Relaxed structures: LaYTa2O8

In LaYTa2O8, one Ta atom in 4 (site 1 of 2) was replaced by Zr or W. All runs used one cell of 24 atoms, in which the atoms and the lattice relaxed.

Zr substituting for Ta (site 1 of 2) in LaYTa2O8 (P2), 1 in 4, spin-polarized, relaxed in PBE (Quantum ESPRESSO):
24
Lattice="4.6501 0 5.4186 -5.2619 5.6596 -0.0022 -5.2619 -5.6596 -0.0022" pbc="T T T"
La -5.262 -4.358 -0.002
Ta -7.891 -1.77 0.014
La -5.262 1.324 -0.002
O -1.475 -0.535 0.808
O -6.701 -0.551 0.851
O -3.995 -2.434 1.288
O -1.624 2.489 1.397
O -6.844 2.551 1.352
O -3.983 3.215 1.362
O 1.013 0.422 1.966
O -4.138 0.507 1.982
Zr -2.937 -3.918 2.707
Y -5.539 -1.311 2.734
Y -0.335 -1.311 2.68
Ta -2.937 1.784 2.707
O -6.886 0.422 3.448
O -1.735 0.507 3.432
O -4.249 2.489 4.017
O -1.879 -2.434 4.126
O 0.97 2.551 4.062
O -1.891 3.215 4.052
O 0.827 -0.551 4.563
O -4.399 -0.535 4.606
Ta 2.018 -1.77 5.401

W substituting for Ta (site 1 of 2) in LaYTa2O8 (P2), 1 in 4, spin-polarized, relaxed in PBE (Quantum ESPRESSO):
24
Lattice="4.6017 0 5.335 -5.2441 5.6797 0.0295 -5.2441 -5.6797 0.0295" pbc="T T T"
La -5.244 -4.366 0.029
Ta -2.627 -1.79 0.025
La -5.244 1.321 0.029
O -6.656 -0.589 0.827
O -1.41 -0.577 0.805
O -1.636 2.48 1.348
O -3.966 -2.421 1.4
O -6.86 2.494 1.44
O -3.981 3.249 1.372
O -4.156 0.53 2.006
O 1.066 0.52 2.03
W -2.943 -3.91 2.697
Y -5.545 -1.321 2.71
Y -0.341 -1.321 2.684
Ta -2.943 1.804 2.697
O -6.952 0.52 3.364
O -1.73 0.53 3.388
O -1.921 -2.421 3.994
O -4.25 2.48 4.046
O 0.973 2.494 3.954
O -1.905 3.249 4.022
O -4.476 -0.577 4.589
O 0.77 -0.589 4.567
Ta -3.26 -1.79 5.369
